Relaxed structures: WSSe

In WSSe, one Se atom in 8 was replaced by N or Br. All runs used one cell of 24 atoms, in which the atoms and the lattice relaxed.

N substituting for Se in WSSe (P-6m2), 1 in 8, spin-polarized, relaxed in PBE+D3(BJ) (VASP):
{"group": "P3m1", "cell": {"a": 6.393, "c": 12.458}, "sites": [["N", "1a", 0, 0, 0.0843], ["S", "1b", "1/3", "2/3", 0.3752], ["S", "1b", "1/3", "2/3", 0.6259], ["S", "3d", 0.332, 0.166, 0.3754], ["S", "3d", 0.3344, 0.1672, 0.6258], ["Se", "1a", 0, 0, 0.8542], ["Se", "3d", 0.5012, 0.0024, 0.8694], ["Se", "3d", 0.5012, 0.0025, 0.1418], ["W", "1a", 0, 0, 0.5012], ["W", "1b", "1/3", "2/3", 0.0058], ["W", "3d", 0.3131, 0.1566, 0.005], ["W", "3d", 0.5, 0, 0.5004]]}

Br substituting for Se in WSSe (P-6m2), 1 in 8, relaxed in PBE+D3(BJ) (VASP):
{"group": "P3m1", "cell": {"a": 6.409, "c": 12.601}, "sites": [["Br", "1a", 0, 0, 0.1551], ["S", "1b", "1/3", "2/3", 0.3766], ["S", "1b", "1/3", "2/3", 0.6249], ["S", "3d", 0.3336, 0.1668, 0.6244], ["S", "3d", 0.3342, 0.1671, 0.3774], ["Se", "1a", 0, 0, 0.8508], ["Se", "3d", 0.5014, 0.0027, 0.1325], ["Se", "3d", 0.503, 0.006, 0.8649], ["W", "1a", 0, 0, 0.5008], ["W", "1b", "1/3", "2/3", 0.9983], ["W", "3d", 0.0004, 0.5002, 0.5008], ["W", "3d", 0.3106, 0.1553, 0.9978]]}
